Relaxed structures from a DFT study of interstitial Mg in HfO2 (Pca21)

They can include metastable forms and reference structures, such as a clean host or a free molecule. Learned potentials proposed many of the starting structures, and made any amorphous part.

A periodic cell (Hf32MgO64, charge +2), relaxed in HSE06:
97
Lattice="10.4923 0 0 5.2462 -10.0601 0 5.2462 0 -10.1175" pbc="T T T"
Hf 10.645 -8.873 -10.075
Hf 16.272 -8.896 -10.083
Hf 18.557 -6.157 -10.112
Hf 10.657 -3.841 -10.115
Hf 8.049 -1.326 -10.089
Hf 13.364 -1.228 -10.104
Mg 13.674 -8.674 -9.911
O 12.298 -9.889 -8.998
O 14.825 -9.947 -8.957
O 14.507 -4.862 -8.853
O 19.971 -9.977 -8.808
O 11.879 -5.199 -8.838
O 17.136 -5.194 -8.842
O 9.265 -4.815 -8.842
O 12.148 -0.115 -8.833
O 13.772 -7.296 -8.437
O 6.021 -2.76 -8.41
O 16.532 -7.855 -8.296
O 8.591 -7.213 -8.35
O 11.219 -2.829 -8.341
O 8.584 -2.181 -8.298
O 13.841 -2.235 -8.291
O 11.168 -7.856 -8.225
Hf 10.281 -6.194 -7.566
Hf 15.551 -6.225 -7.609
Hf 7.686 -3.869 -7.573
Hf 10.346 -1.19 -7.574
Hf 18.267 -8.843 -7.488
Hf 12.91 -3.864 -7.549
Hf 5.033 -1.279 -7.474
Hf 12.884 -8.75 -7.297
O 6.4 -0.158 -6.353
O 9.036 -9.933 -6.263
O 14.286 -9.925 -6.339
O 6.415 -5.252 -6.324
O 11.676 -5.24 -6.301
O 9.036 -4.855 -6.3
O 14.315 -4.867 -6.324
O 11.672 -0.187 -6.326
O 14.877 -7.307 -5.923
O 9.697 -7.255 -5.807
O 7.08 -2.853 -5.82
O 12.355 -2.885 -5.779
O 9.741 -2.208 -5.788
O 7.102 -7.895 -5.741
O 4.471 -2.229 -5.746
O 12.295 -7.863 -5.601
Hf 15.855 -8.906 -5.085
Hf 8.01 -1.218 -5.059
Hf 10.562 -8.911 -4.996
Hf 8.009 -6.213 -5.026
Hf 13.265 -6.163 -5.011
Hf 5.392 -3.901 -5.033
Hf 10.609 -3.878 -5.028
Hf 13.218 -1.225 -5.025
O 9.201 -9.899 -3.766
O 14.479 -9.884 -3.811
O 11.852 -5.261 -3.77
O 6.625 -5.223 -3.785
O 9.249 -4.88 -3.775
O 14.492 -4.865 -3.789
O 6.599 -0.226 -3.822
O 11.828 -0.225 -3.816
O 5.907 -7.896 -3.301
O 8.562 -7.237 -3.251
O 13.825 -7.217 -3.268
O 11.178 -2.874 -3.256
O 8.557 -2.181 -3.276
O 11.147 -7.963 -3.173
O 5.932 -2.863 -3.248
O 3.302 -2.198 -3.24
Hf 7.621 -8.926 -2.609
Hf 12.962 -8.929 -2.586
Hf 10.3 -6.266 -2.496
Hf 5.062 -6.231 -2.504
Hf 12.912 -3.887 -2.54
Hf 7.678 -3.84 -2.541
Hf 5.042 -1.183 -2.518
Hf 10.308 -1.173 -2.526
O 8.963 -9.895 -1.262
O 6.449 -5.185 -1.271
O 3.833 -4.83 -1.27
O 9.097 -4.849 -1.279
O 1.155 -0.166 -1.268
O 6.512 -0.249 -1.277
O 14.321 -9.866 -1.248
O 11.689 -5.265 -1.248
O 7.12 -7.773 -0.808
O 12.523 -7.85 -0.796
O 12.395 -2.916 -0.754
O 9.8 -2.207 -0.756
O 4.571 -7.166 -0.697
O 7.186 -2.886 -0.707
O 4.539 -2.182 -0.739
O 9.752 -7.318 -0.626
Hf 7.982 -6.022 -0.029
Hf 10.666 -3.88 -0.01

A periodic cell (Hf32MgO64, charge +1, net moment 1 μB), relaxed in HSE06:
97
Lattice="10.4923 0 0 5.2462 -10.0601 0 5.2462 0 -10.1175" pbc="T T T"
Hf 18.554 -6.335 -10.083
Hf 13.365 -6.222 -10.114
Hf 15.902 -3.816 -10.091
Hf 11.202 -3.814 -9.952
Mg 8.551 -3.628 -9.99
O 9.588 -4.906 -8.991
O 17.546 -4.842 -9.029
O 14.511 -9.87 -8.859
O 19.764 -9.814 -8.852
O 14.704 -4.934 -8.835
O 6.645 -0.179 -8.848
O 11.89 -0.155 -8.847
O 12.062 -5.337 -8.729
O 8.546 -2.251 -8.461
O 16.539 -7.768 -8.42
O 11.202 -7.904 -8.315
O 13.87 -7.273 -8.312
O 8.601 -7.193 -8.292
O 13.839 -2.122 -8.338
O 5.918 -2.823 -8.229
O 11.244 -2.831 -8.151
Hf 12.912 -8.881 -7.561
Hf 18.195 -8.884 -7.575
Hf 10.381 -6.196 -7.598
Hf 13.018 -3.821 -7.556
Hf 5.044 -1.146 -7.574
Hf 10.307 -1.146 -7.588
Hf 15.528 -6.293 -7.492
Hf 7.668 -3.722 -7.36
O 6.435 -5.192 -6.383
O 9.072 -4.866 -6.364
O 9.052 -9.862 -6.302
O 14.322 -9.874 -6.326
O 11.692 -5.201 -6.298
O 14.312 -4.89 -6.3
O 6.442 -0.192 -6.303
O 11.674 -0.19 -6.322
O 9.656 -2.23 -5.902
O 12.377 -7.894 -5.785
O 17.595 -7.865 -5.818
O 9.762 -7.215 -5.775
O 14.982 -7.239 -5.764
O 4.484 -2.192 -5.804
O 12.395 -2.856 -5.718
O 7.082 -2.826 -5.656
Hf 8.036 -6.22 -5.081
Hf 10.635 -3.84 -5.105
Hf 10.624 -8.889 -5.029
Hf 15.902 -8.897 -5.024
Hf 13.233 -6.22 -5.044
Hf 5.34 -3.87 -5.046
Hf 13.281 -1.175 -5.021
Hf 8.024 -1.122 -5.023
O 9.278 -9.894 -3.768
O 14.509 -9.872 -3.798
O 6.606 -5.242 -3.834
O 11.839 -5.24 -3.818
O 9.243 -4.826 -3.835
O 14.464 -4.835 -3.798
O 6.635 -0.2 -3.772
O 11.89 -0.167 -3.788
O 11.189 -7.871 -3.263
O 8.558 -7.187 -3.283
O 13.819 -7.205 -3.263
O 5.908 -2.901 -3.262
O 11.158 -2.84 -3.305
O 8.6 -2.169 -3.298
O 5.937 -7.869 -3.238
O 3.323 -2.174 -3.232
Hf 7.704 -3.864 -2.61
Hf 12.868 -3.878 -2.629
Hf 12.92 -8.88 -2.55
Hf 7.695 -8.85 -2.544
Hf 5.045 -6.169 -2.508
Hf 10.306 -6.17 -2.544
Hf 5.09 -1.243 -2.473
Hf 10.315 -1.174 -2.521
O 9.102 -9.848 -1.28
O 14.333 -9.836 -1.28
O 6.527 -5.225 -1.258
O 11.603 -5.152 -1.288
O 3.637 -4.925 -1.328
O 9.061 -4.796 -1.268
O 6.444 -0.154 -1.257
O 1.213 -0.142 -1.278
O 7.219 -2.666 -0.956
O 12.397 -7.901 -0.769
O 9.796 -7.208 -0.77
O 1.905 -2.739 -0.806
O 7.195 -7.894 -0.706
O 4.557 -7.201 -0.738
O 9.823 -2.113 -0.707
O 4.555 -2.246 -0.633
Hf 5.426 -8.858 -0.001
Hf 10.665 -8.876 -0.017
Hf 8.077 -1.099 -0.005
Hf 2.758 -0.986 -0.04

A periodic cell (Hf32MgO64), relaxed in HSE06:
97
Lattice="10.4923 0 0 5.2462 -10.0601 0 5.2462 0 -10.1175" pbc="T T T"
Hf 10.669 -8.907 -10.109
Hf 15.909 -8.916 -10.102
Hf 13.344 -6.37 -10.059
Hf 18.619 -6.245 -10.114
Hf 10.67 -3.881 -10.081
Hf 16.545 -3.769 -9.956
Mg 13.852 -3.666 -9.99
Hf 8.075 -1.321 -9.987
O 12.323 -4.879 -9.029
O 14.872 -4.939 -8.998
O 14.533 -9.852 -8.821
O 19.759 -9.903 -8.829
O 9.5 -5.005 -8.834
O 6.633 -0.222 -8.82
O 11.902 -0.213 -8.819
O 17.326 -5.362 -8.745
O 11.315 -7.824 -8.385
O 13.788 -2.279 -8.432
O 16.464 -7.936 -8.304
O 8.639 -7.312 -8.305
O 13.868 -7.227 -8.264
O 11.143 -2.87 -8.203
O 8.579 -2.022 -8.081
O 5.929 -2.907 -8.049
Hf 12.975 -8.949 -7.564
Hf 15.661 -6.212 -7.6
Hf 7.78 -3.819 -7.595
Hf 5.073 -1.178 -7.553
Hf 18.174 -8.906 -7.543
Hf 10.299 -6.344 -7.476
Hf 10.338 -1.156 -7.515
Hf 12.931 -3.767 -7.367
O 11.718 -5.248 -6.391
O 14.35 -4.885 -6.367
O 9.099 -9.892 -6.299
O 14.34 -9.858 -6.252
O 6.479 -5.227 -6.3
O 9.091 -4.918 -6.316
O 6.461 -0.226 -6.295
O 11.727 -0.208 -6.258
O 7.154 -7.914 -5.773
O 12.377 -7.909 -5.799
O 4.448 -2.229 -5.841
O 9.76 -7.27 -5.739
O 15.05 -7.23 -5.748
O 7.191 -2.891 -5.653
O 12.364 -2.865 -5.666
O 9.795 -2.189 -5.723
Hf 13.316 -6.26 -5.089
Hf 5.424 -3.861 -5.101
Hf 10.602 -3.918 -5.074
Hf 10.686 -8.934 -4.998
Hf 15.897 -8.91 -4.981
Hf 8.007 -6.24 -5.039
Hf 8.085 -1.21 -4.982
Hf 13.294 -1.155 -5.002
O 9.291 -9.909 -3.768
O 6.607 -5.273 -3.816
O 11.863 -5.298 -3.847
O 9.231 -4.869 -3.803
O 14.507 -4.866 -3.844
O 6.669 -0.205 -3.758
O 14.57 -9.934 -3.721
O 11.925 -0.237 -3.729
O 13.819 -7.231 -3.279
O 11.142 -2.961 -3.328
O 5.915 -2.883 -3.262
O 3.378 -2.222 -3.305
O 5.97 -7.898 -3.233
O 11.2 -7.909 -3.215
O 8.585 -7.243 -3.246
O 8.589 -2.2 -3.169
Hf 7.631 -3.905 -2.619
Hf 12.939 -3.906 -2.644
Hf 7.703 -8.932 -2.483
Hf 12.967 -8.892 -2.517
Hf 5.071 -6.203 -2.543
Hf 10.297 -6.206 -2.504
Hf 5.056 -1.21 -2.486
Hf 10.414 -1.32 -2.414
O 6.361 -5.19 -1.288
O 11.781 -5.23 -1.259
O 8.886 -4.968 -1.332
O 3.809 -4.823 -1.279
O 9.085 -9.925 -1.238
O 14.345 -9.888 -1.245
O 12.302 -2.564 -1.171
O 6.46 -0.19 -1.249
O 1.172 -0.127 -1.229
O 4.559 -7.239 -0.766
O 7.169 -2.785 -0.774
O 7.166 -7.917 -0.728
O 12.447 -7.926 -0.691
O 9.82 -7.25 -0.736
O 4.563 -2.188 -0.657
O 9.813 -2.261 -0.575
Hf 8.013 -1.026 -0.015

A periodic cell (Hf32MgO64, charge -1, net moment 1 μB), relaxed in HSE06:
97
Lattice="10.4923 0 0 5.2462 -10.0601 0 5.2462 0 -10.1175" pbc="T T T"
Hf 10.716 -8.868 -10.09
Hf 15.99 -8.826 -10.058
Hf 15.983 -3.835 -10.088
Hf 13.353 -1.198 -10.099
O 11.945 -5.203 -8.89
O 9.353 -4.83 -8.895
O 14.498 -4.774 -8.858
O 19.805 -9.886 -8.805
O 14.557 -9.802 -8.808
O 17.307 -5.174 -8.848
O 6.676 -0.184 -8.844
O 11.921 -0.168 -8.826
O 8.589 -7.264 -8.404
O 11.164 -7.918 -8.279
O 13.665 -7.212 -8.318
O 5.966 -2.804 -8.31
O 11.194 -2.812 -8.328
O 8.594 -2.09 -8.331
O 13.813 -2.149 -8.277
O 16.492 -7.775 -8.179
Hf 18.274 -9.028 -7.564
Hf 10.332 -6.192 -7.613
Hf 15.227 -6.216 -7.589
Hf 12.892 -3.816 -7.592
Hf 10.323 -1.129 -7.582
Hf 12.869 -8.913 -7.512
Hf 7.697 -3.678 -7.524
Hf 5.102 -1.156 -7.511
Mg 7.361 -6.36 -7.255
O 6.125 -5.051 -6.513
O 8.734 -5.13 -6.453
O 14.351 -9.857 -6.282
O 11.517 -5.124 -6.314
O 14.086 -4.921 -6.316
O 6.505 -0.239 -6.297
O 11.719 -0.168 -6.31
O 9.065 -9.924 -6.244
O 9.74 -7.297 -5.989
O 7.168 -7.771 -5.899
O 9.728 -2.241 -5.865
O 14.955 -7.22 -5.752
O 12.397 -2.814 -5.76
O 4.532 -2.229 -5.789
O 12.33 -7.872 -5.688
O 7.174 -2.833 -5.726
Hf 15.977 -8.848 -5.061
Hf 13.227 -6.235 -4.974
Hf 5.427 -3.871 -5.038
Hf 10.683 -3.778 -4.984
Hf 13.331 -1.198 -4.971
Hf 8.035 -1.111 -5.017
Hf 10.524 -8.674 -4.765
Hf 8.33 -6.534 -4.608
O 6.69 -5.208 -3.853
O 14.595 -9.834 -3.772
O 11.925 -5.185 -3.761
O 9.315 -4.797 -3.808
O 14.549 -4.849 -3.809
O 11.941 -0.158 -3.795
O 9.354 -9.999 -3.681
O 6.726 -0.162 -3.722
O 6.071 -7.825 -3.318
O 13.856 -7.18 -3.189
O 6.026 -2.851 -3.238
O 11.275 -2.805 -3.249
O 3.415 -2.207 -3.215
O 8.658 -2.155 -3.245
O 11.242 -7.953 -2.936
Hf 5.16 -6.168 -2.574
Hf 7.761 -3.868 -2.569
Hf 13.029 -8.896 -2.452
Hf 7.835 -8.814 -2.512
Hf 12.999 -3.841 -2.505
Hf 5.195 -1.186 -2.456
Hf 10.392 -1.126 -2.504
O 8.357 -6.793 -2.426
Hf 10.351 -6.188 -2.438
O 6.511 -5.174 -1.295
O 3.94 -4.785 -1.304
O 1.309 -0.17 -1.28
O 14.419 -9.863 -1.224
O 9.209 -9.776 -1.21
O 11.825 -5.196 -1.244
O 9.219 -4.684 -1.248
O 6.561 -0.19 -1.198
O 4.634 -7.169 -0.757
O 1.978 -2.816 -0.717
O 7.217 -2.84 -0.736
O 4.586 -2.123 -0.677
O 9.87 -2.121 -0.678
O 7.198 -7.957 -0.589
O 12.519 -7.905 -0.623
O 9.942 -7.064 -0.464
Hf 8.065 -6.193 -0.14
Hf 13.378 -6.156 -0.074
Hf 5.466 -3.84 -0.006
Hf 2.845 -1.093 -0.012

A periodic cell (Hf32MgO64, charge -2), relaxed in HSE06:
97
Lattice="10.4923 0 0 5.2462 -10.0601 0 5.2462 0 -10.1175" pbc="T T T"
Hf 18.522 -6.174 -10.056
Hf 15.946 -3.833 -10.087
Hf 13.346 -1.247 -10.09
O 14.516 -9.894 -8.913
O 19.743 -9.905 -8.886
O 14.545 -4.849 -8.853
O 6.633 -0.205 -8.882
O 11.916 -5.262 -8.84
O 17.151 -5.203 -8.81
O 9.275 -4.82 -8.822
O 11.892 -0.241 -8.835
O 16.445 -7.887 -8.346
O 8.556 -7.175 -8.274
O 13.854 -7.185 -8.339
O 5.962 -2.859 -8.3
O 11.196 -2.901 -8.286
O 8.568 -2.172 -8.286
O 13.848 -2.218 -8.263
O 11.147 -7.931 -8.201
Hf 12.952 -8.875 -7.692
Hf 18.189 -8.895 -7.654
Hf 10.297 -6.212 -7.559
Hf 15.579 -6.223 -7.576
Hf 12.944 -3.887 -7.56
Hf 5.085 -1.174 -7.606
Hf 10.322 -1.187 -7.631
Hf 7.713 -3.851 -7.53
O 9.113 -9.86 -6.387
O 14.343 -9.865 -6.409
O 6.517 -0.217 -6.383
O 6.426 -5.221 -6.288
O 11.688 -5.217 -6.29
O 9.049 -4.861 -6.285
O 14.308 -4.854 -6.297
O 11.737 -0.223 -6.344
O 12.463 -7.889 -5.855
O 17.67 -7.904 -5.924
O 9.744 -7.199 -5.774
O 14.99 -7.221 -5.841
O 7.17 -2.841 -5.767
O 12.439 -2.834 -5.764
O 4.56 -2.153 -5.773
O 9.8 -2.157 -5.802
Hf 10.726 -8.874 -5.233
Hf 15.902 -8.905 -5.176
Hf 10.687 -3.805 -5.064
Hf 8.06 -1.134 -5.082
Hf 7.953 -6.281 -4.996
Hf 13.3 -6.237 -5.005
Hf 5.428 -3.853 -5
Hf 13.338 -1.124 -5.044
O 9.426 -9.861 -3.918
O 14.565 -9.874 -3.888
O 6.742 -5.082 -3.81
O 11.97 -5.105 -3.785
O 14.561 -4.879 -3.767
O 9.308 -4.786 -3.806
O 6.688 -0.155 -3.842
O 11.86 -0.115 -3.799
O 6.082 -7.551 -3.717
O 11.199 -7.635 -3.496
O 8.579 -2.153 -3.266
O 3.358 -2.124 -3.264
O 13.79 -7.245 -3.183
O 5.975 -2.824 -3.217
O 11.218 -2.822 -3.235
O 8.54 -7.172 -3.136
Hf 10.399 -5.955 -2.56
Hf 10.285 -1.122 -2.556
Mg 9.789 -8.523 -2.515
Hf 7.703 -3.825 -2.519
Hf 13.025 -3.791 -2.518
Hf 5.141 -1.11 -2.494
Hf 12.756 -8.92 -2.416
Hf 7.142 -8.72 -2.403
Hf 5.017 -6.369 -2.4
O 9.003 -9.888 -1.326
O 14.308 -9.912 -1.29
O 6.51 -5.317 -1.278
O 9.153 -4.805 -1.269
O 11.758 -5.201 -1.243
O 3.86 -4.83 -1.25
O 1.219 -0.309 -1.232
O 6.614 -0.509 -1.146
O 9.843 -7.232 -0.864
O 1.953 -2.89 -0.695
O 4.552 -2.2 -0.698
O 9.805 -2.2 -0.731
O 12.48 -7.931 -0.614
O 7.22 -3.005 -0.636
O 7.244 -7.95 -0.454
O 4.533 -7.084 -0.514
Hf 10.749 -8.993 -0.057
Hf 5.379 -8.874 -0.06
Hf 8.103 -6.192 -0.006
Hf 5.44 -3.903 -0.003
Hf 2.797 -1.167 -0.023

A periodic cell (Hf32MgO64, charge +1, net moment 1 μB), relaxed in HSE06:
97
Lattice="10.4923 0 0 5.2462 -10.0601 0 5.2462 0 -10.1175" pbc="T T T"
Hf 10.645 -8.868 -10.084
Hf 18.557 -6.149 -10.115
Hf 10.66 -3.85 -10.112
Hf 8.05 -1.327 -10.075
Hf 13.354 -1.217 -10.106
Mg 13.786 -8.681 -9.983
Hf 16.439 -8.863 -9.94
O 14.826 -9.96 -8.985
O 12.29 -9.892 -9.021
O 14.498 -4.861 -8.851
O 19.941 -9.987 -8.829
O 11.878 -5.231 -8.84
O 17.122 -5.208 -8.839
O 9.259 -4.804 -8.843
O 12.051 -0.33 -8.721
O 13.78 -7.304 -8.453
O 6.033 -2.76 -8.41
O 8.579 -7.171 -8.329
O 11.189 -2.896 -8.307
O 13.857 -2.265 -8.304
O 8.586 -2.183 -8.281
O 11.15 -7.876 -8.22
O 16.472 -7.886 -8.135
Hf 10.277 -6.197 -7.566
Hf 15.538 -6.196 -7.578
Hf 7.689 -3.876 -7.567
Hf 12.899 -3.872 -7.553
Hf 10.368 -1.189 -7.588
Hf 18.252 -8.871 -7.545
Hf 5.023 -1.284 -7.484
Hf 12.899 -8.772 -7.351
O 14.304 -9.916 -6.358
O 6.423 -0.184 -6.374
O 9.055 -9.943 -6.293
O 6.415 -5.24 -6.313
O 11.676 -5.244 -6.295
O 9.04 -4.853 -6.294
O 14.309 -4.865 -6.317
O 11.678 -0.193 -6.291
O 14.889 -7.279 -5.891
O 9.716 -7.243 -5.797
O 7.09 -2.858 -5.808
O 12.364 -2.886 -5.777
O 4.477 -2.23 -5.755
O 9.748 -2.205 -5.765
O 7.137 -7.909 -5.707
O 12.315 -7.878 -5.647
Hf 15.869 -8.892 -5.098
Hf 8.022 -1.21 -5.073
Hf 10.572 -8.922 -5.038
Hf 8.022 -6.227 -5.013
Hf 13.257 -6.174 -5.013
Hf 5.395 -3.888 -5.014
Hf 10.611 -3.88 -5.021
Hf 13.22 -1.21 -5.037
O 9.204 -9.885 -3.79
O 14.475 -9.876 -3.827
O 11.867 -5.25 -3.764
O 6.629 -5.219 -3.78
O 9.263 -4.884 -3.76
O 14.494 -4.863 -3.788
O 6.59 -0.234 -3.826
O 11.824 -0.231 -3.81
O 11.139 -7.953 -3.253
O 5.897 -7.894 -3.294
O 13.831 -7.218 -3.287
O 11.176 -2.862 -3.254
O 3.312 -2.194 -3.255
O 8.543 -2.176 -3.274
O 8.555 -7.224 -3.221
O 5.923 -2.861 -3.228
Hf 7.608 -8.93 -2.621
Hf 12.936 -8.916 -2.603
Hf 10.322 -6.294 -2.465
Hf 5.056 -6.226 -2.513
Hf 12.908 -3.871 -2.542
Hf 7.682 -3.841 -2.536
Hf 5.032 -1.159 -2.498
Hf 10.292 -1.161 -2.536
O 8.87 -9.976 -1.32
O 14.294 -9.847 -1.258
O 6.449 -5.194 -1.27
O 3.829 -4.827 -1.271
O 9.089 -4.84 -1.27
O 1.098 -0.145 -1.279
O 11.677 -5.206 -1.249
O 6.514 -0.214 -1.247
O 12.452 -7.717 -0.947
O 7.141 -7.791 -0.797
O 12.386 -2.894 -0.758
O 9.785 -2.199 -0.762
O 4.565 -7.163 -0.696
O 7.182 -2.886 -0.697
O 4.545 -2.192 -0.729
O 9.789 -7.294 -0.623
Hf 7.992 -6.038 -0.032
Hf 10.652 -3.867 -0.009

A periodic cell (Hf32MgO64), relaxed in HSE06:
97
Lattice="10.4923 0 0 5.2462 -10.0601 0 5.2462 0 -10.1175" pbc="T T T"
Mg 13.834 -8.514 -10.065
Hf 18.585 -6.144 -10.111
Hf 10.641 -3.79 -10.095
Hf 15.925 -3.848 -10.106
Hf 7.997 -1.201 -10.084
Hf 13.344 -1.163 -10.107
Hf 10.712 -8.869 -10.05
Hf 16.405 -8.845 -9.965
O 14.585 -9.871 -8.89
O 17.13 -5.254 -8.856
O 14.485 -4.814 -8.859
O 19.788 -9.89 -8.844
O 11.87 -5.2 -8.836
O 9.267 -4.811 -8.844
O 6.576 -0.378 -8.754
O 11.913 -0.34 -8.755
O 13.784 -7.247 -8.446
O 8.583 -7.173 -8.312
O 5.931 -2.938 -8.268
O 11.17 -2.89 -8.261
O 8.569 -2.192 -8.298
O 13.829 -2.196 -8.293
O 11.156 -7.917 -8.247
O 16.469 -7.899 -8.153
Hf 12.867 -8.949 -7.553
Hf 18.243 -8.9 -7.575
Hf 10.301 -6.198 -7.568
Hf 15.527 -6.194 -7.597
Hf 7.681 -3.877 -7.567
Hf 5.061 -1.218 -7.561
Hf 10.312 -1.179 -7.573
Hf 12.917 -3.834 -7.546
O 9.102 -9.909 -6.315
O 14.321 -9.899 -6.337
O 6.439 -5.248 -6.317
O 11.693 -5.225 -6.304
O 9.072 -4.852 -6.309
O 14.317 -4.858 -6.329
O 6.45 -0.214 -6.275
O 11.709 -0.201 -6.306
O 12.389 -7.887 -5.772
O 9.77 -7.212 -5.79
O 14.992 -7.22 -5.841
O 7.161 -2.883 -5.753
O 9.777 -2.184 -5.753
O 7.192 -7.923 -5.709
O 12.403 -2.875 -5.749
O 4.522 -2.207 -5.748
Hf 10.656 -8.885 -5.053
Hf 15.894 -8.884 -5.11
Hf 13.276 -6.21 -5.052
Hf 8.034 -1.186 -5.05
Hf 13.283 -1.189 -5.053
Hf 8.042 -6.212 -5.036
Hf 5.412 -3.872 -5.039
Hf 10.643 -3.868 -5.029
O 9.254 -9.862 -3.807
O 14.521 -9.864 -3.819
O 6.659 -5.211 -3.775
O 11.903 -5.228 -3.78
O 9.283 -4.851 -3.774
O 14.524 -4.843 -3.787
O 6.64 -0.197 -3.779
O 11.864 -0.22 -3.809
O 5.928 -7.879 -3.309
O 11.208 -7.894 -3.278
O 8.608 -7.204 -3.252
O 13.858 -7.2 -3.286
O 11.191 -2.856 -3.233
O 5.94 -2.831 -3.231
O 3.33 -2.157 -3.233
O 8.577 -2.142 -3.23
Hf 7.65 -8.889 -2.658
Hf 12.987 -8.895 -2.584
Hf 5.088 -6.211 -2.511
Hf 10.354 -6.24 -2.492
Hf 12.934 -3.851 -2.537
Hf 7.685 -3.81 -2.541
Hf 5.054 -1.135 -2.501
Hf 10.329 -1.145 -2.517
O 8.955 -9.875 -1.319
O 14.35 -9.844 -1.278
O 11.71 -5.176 -1.262
O 6.438 -5.125 -1.267
O 3.846 -4.802 -1.264
O 9.104 -4.785 -1.283
O 1.201 -0.13 -1.254
O 6.54 -0.185 -1.248
O 7.164 -7.687 -0.884
O 12.472 -7.725 -0.914
O 4.588 -7.167 -0.697
O 1.913 -2.854 -0.721
O 7.182 -2.853 -0.681
O 9.815 -2.151 -0.705
O 4.543 -2.119 -0.703
O 9.843 -7.2 -0.64
Hf 7.984 -5.954 -0.028

A periodic cell (Hf32MgO64, charge +2), relaxed in DD-RSH-CAM:
97
Lattice="10.4923 0 0 5.2462 -10.0601 0 5.2462 0 -10.1175" pbc="T T T"
Hf 10.649 -8.873 -10.07
Hf 16.277 -8.891 -10.073
Hf 18.558 -6.161 -10.104
Hf 10.657 -3.839 -10.105
Hf 8.049 -1.327 -10.088
Hf 13.365 -1.23 -10.098
Mg 13.682 -8.68 -9.917
O 14.832 -9.952 -8.967
O 12.314 -9.878 -9.01
O 19.986 -9.991 -8.811
O 11.889 -5.186 -8.833
O 17.145 -5.182 -8.838
O 14.515 -4.877 -8.849
O 9.274 -4.828 -8.837
O 12.162 -0.098 -8.834
O 13.782 -7.312 -8.45
O 8.602 -7.223 -8.356
O 6.029 -2.75 -8.415
O 16.543 -7.842 -8.303
O 11.227 -2.817 -8.348
O 8.593 -2.19 -8.311
O 13.85 -2.245 -8.301
O 11.177 -7.847 -8.236
Hf 10.282 -6.198 -7.557
Hf 15.553 -6.226 -7.597
Hf 7.688 -3.865 -7.565
Hf 10.341 -1.191 -7.568
Hf 18.267 -8.837 -7.477
Hf 12.911 -3.859 -7.539
Hf 5.029 -1.285 -7.466
Hf 12.882 -8.751 -7.302
O 6.39 -0.147 -6.356
O 9.027 -9.943 -6.261
O 14.274 -9.932 -6.338
O 6.406 -5.238 -6.319
O 11.664 -5.226 -6.297
O 9.027 -4.865 -6.296
O 14.303 -4.879 -6.318
O 11.659 -0.173 -6.327
O 14.863 -7.318 -5.933
O 9.682 -7.266 -5.817
O 12.341 -2.872 -5.789
O 7.067 -2.841 -5.83
O 4.456 -2.24 -5.754
O 9.727 -2.216 -5.798
O 17.581 -7.883 -5.75
O 12.283 -7.852 -5.619
Hf 15.85 -8.901 -5.077
Hf 8.006 -1.22 -5.053
Hf 10.562 -8.907 -4.992
Hf 8.007 -6.215 -5.016
Hf 13.259 -6.167 -5.004
Hf 5.388 -3.897 -5.023
Hf 10.606 -3.874 -5.02
Hf 13.214 -1.227 -5.018
O 9.208 -9.908 -3.764
O 14.484 -9.893 -3.809
O 6.633 -5.211 -3.78
O 11.861 -5.247 -3.766
O 9.258 -4.891 -3.77
O 14.499 -4.876 -3.786
O 6.606 -0.213 -3.822
O 11.834 -0.213 -3.816
O 5.919 -7.886 -3.306
O 8.572 -7.247 -3.261
O 13.836 -7.226 -3.278
O 5.942 -2.855 -3.254
O 11.189 -2.863 -3.266
O 8.566 -2.193 -3.287
O 11.158 -7.951 -3.187
O 3.312 -2.206 -3.25
Hf 7.624 -8.925 -2.604
Hf 12.965 -8.927 -2.58
Hf 10.303 -6.268 -2.487
Hf 5.064 -6.231 -2.497
Hf 12.916 -3.883 -2.531
Hf 7.682 -3.839 -2.53
Hf 5.045 -1.185 -2.513
Hf 10.309 -1.175 -2.521
O 8.949 -9.906 -1.261
O 6.446 -5.182 -1.261
O 9.088 -4.863 -1.271
O 3.827 -4.842 -1.265
O 1.143 -0.155 -1.274
O 6.504 -0.235 -1.276
O 14.314 -9.88 -1.248
O 11.682 -5.253 -1.243
O 7.131 -7.782 -0.801
O 12.515 -7.842 -0.804
O 12.385 -2.905 -0.762
O 9.788 -2.218 -0.767
O 4.568 -7.177 -0.707
O 7.177 -2.877 -0.715
O 4.528 -2.193 -0.749
O 9.748 -7.334 -0.636
Hf 7.981 -6.03 -0.017
Hf 10.665 -3.876 0
